Relaxed structures: Ti3MnRh2

One point defect at a time was put into Ti3MnRh2: Ti vacancy (8-fold site); Mn vacancy; Ti-on-Mn antisite. The perfect cell has 24 atoms. Its lattice was held, and the atoms relaxed.

Ti3MnRh2 (P4/mmm), relaxed in r2SCAN+rVV10:
{"group": "P4/mmm", "cell": {"a": 3.04, "c": 9.082}, "sites": [["Mn", "1d", 0.5, 0.5, 0.5], ["Rh", "2h", 0.5, 0.5, 0.1669], ["Ti", "1a", 0, 0, 0], ["Ti", "2g", 0, 0, 0.3457]]}

A neutral Ti vacancy (8-fold site) in Ti3MnRh2 (P4/mmm), 24-atom cell, relaxed in r2SCAN:
{"group": "I4/mmm", "cell": {"a": 6.098, "c": 18.21}, "sites": [["Mn", "8f", 0.25, 0.25, 0.25], ["Rh", "16m", 0.2491, 0.2491, 0.0828], ["Ti", "2b", 0, 0, 0.5], ["Ti", "4c", 0, 0.5, 0], ["Ti", "4e", 0, 0, 0.1696], ["Ti", "4e", 0, 0, 0.3288], ["Ti", "8g", 0, 0.5, 0.1721]]}

A neutral Ti vacancy (8-fold site) in Ti3MnRh2 (P4/mmm), 24-atom cell, relaxed in PBEsol:
{"group": "I4/mmm", "cell": {"a": 6.039, "c": 18.176}, "sites": [["Mn", "8f", 0.25, 0.25, 0.25], ["Rh", "16m", 0.2478, 0.2478, 0.0827], ["Ti", "2b", 0, 0, 0.5], ["Ti", "4c", 0, 0.5, 0], ["Ti", "4e", 0, 0, 0.1705], ["Ti", "4e", 0, 0, 0.3292], ["Ti", "8g", 0, 0.5, 0.1722]]}

A neutral Ti vacancy (8-fold site) in Ti3MnRh2 (P4/mmm), 24-atom cell, relaxed in r2SCAN+rVV10:
{"group": "I4/mmm", "cell": {"a": 6.08, "c": 18.165}, "sites": [["Mn", "8f", 0.25, 0.25, 0.25], ["Rh", "16m", 0.2487, 0.2487, 0.0828], ["Ti", "2b", 0, 0, 0.5], ["Ti", "4c", 0, 0.5, 0], ["Ti", "4e", 0, 0, 0.1696], ["Ti", "4e", 0, 0, 0.3289], ["Ti", "8g", 0, 0.5, 0.1721]]}

A neutral Mn vacancy in Ti3MnRh2 (P4/mmm), 24-atom cell, relaxed in r2SCAN:
{"group": "I4/mmm", "cell": {"a": 6.098, "c": 18.21}, "sites": [["Mn", "2a", 0, 0, 0], ["Mn", "4c", 0, 0.5, 0], ["Rh", "4e", 0, 0, 0.1631], ["Rh", "4e", 0, 0, 0.3301], ["Rh", "8g", 0, 0.5, 0.1667], ["Ti", "8f", 0.25, 0.25, 0.25], ["Ti", "16m", 0.247, 0.247, 0.4243]]}

A neutral Mn vacancy in Ti3MnRh2 (P4/mmm), 24-atom cell, relaxed in PBEsol:
{"group": "I4/mmm", "cell": {"a": 6.039, "c": 18.176}, "sites": [["Mn", "2a", 0, 0, 0], ["Mn", "4c", 0, 0.5, 0], ["Rh", "4e", 0, 0, 0.1627], ["Rh", "4e", 0, 0, 0.3305], ["Rh", "8g", 0, 0.5, 0.1661], ["Ti", "8f", 0.25, 0.25, 0.25], ["Ti", "16m", 0.2467, 0.2467, 0.4245]]}

A neutral Mn vacancy in Ti3MnRh2 (P4/mmm), 24-atom cell, relaxed in r2SCAN+rVV10:
{"group": "I4/mmm", "cell": {"a": 6.08, "c": 18.165}, "sites": [["Mn", "2a", 0, 0, 0], ["Mn", "4c", 0, 0.5, 0], ["Rh", "4e", 0, 0, 0.1631], ["Rh", "4e", 0, 0, 0.3302], ["Rh", "8g", 0, 0.5, 0.1666], ["Ti", "8f", 0.25, 0.25, 0.25], ["Ti", "16m", 0.2467, 0.2467, 0.4243]]}

A neutral Ti-on-Mn antisite in Ti3MnRh2 (P4/mmm), 24-atom cell, relaxed in r2SCAN:
{"group": "I4/mmm", "cell": {"a": 6.098, "c": 18.21}, "sites": [["Mn", "2a", 0, 0, 0], ["Mn", "4c", 0, 0.5, 0], ["Rh", "4e", 0, 0, 0.1679], ["Rh", "4e", 0, 0, 0.3325], ["Rh", "8g", 0, 0.5, 0.1677], ["Ti", "2b", 0, 0, 0.5], ["Ti", "8f", 0.25, 0.25, 0.25], ["Ti", "16m", 0.2444, 0.2444, 0.0786]]}

A neutral Ti-on-Mn antisite in Ti3MnRh2 (P4/mmm), 24-atom cell, relaxed in PBEsol:
{"group": "I4/mmm", "cell": {"a": 6.039, "c": 18.176}, "sites": [["Mn", "2a", 0, 0, 0], ["Mn", "4c", 0, 0.5, 0], ["Rh", "4e", 0, 0, 0.1674], ["Rh", "4e", 0, 0, 0.3329], ["Rh", "8g", 0, 0.5, 0.1671], ["Ti", "2b", 0, 0, 0.5], ["Ti", "8f", 0.25, 0.25, 0.25], ["Ti", "16m", 0.2448, 0.2448, 0.0784]]}

A neutral Ti-on-Mn antisite in Ti3MnRh2 (P4/mmm), 24-atom cell, relaxed in r2SCAN+rVV10:
{"group": "I4/mmm", "cell": {"a": 6.08, "c": 18.165}, "sites": [["Mn", "2a", 0, 0, 0], ["Mn", "4c", 0, 0.5, 0], ["Rh", "4e", 0, 0, 0.1679], ["Rh", "4e", 0, 0, 0.3325], ["Rh", "8g", 0, 0.5, 0.1676], ["Ti", "2b", 0, 0, 0.5], ["Ti", "8f", 0.25, 0.25, 0.25], ["Ti", "16m", 0.2444, 0.2444, 0.0786]]}
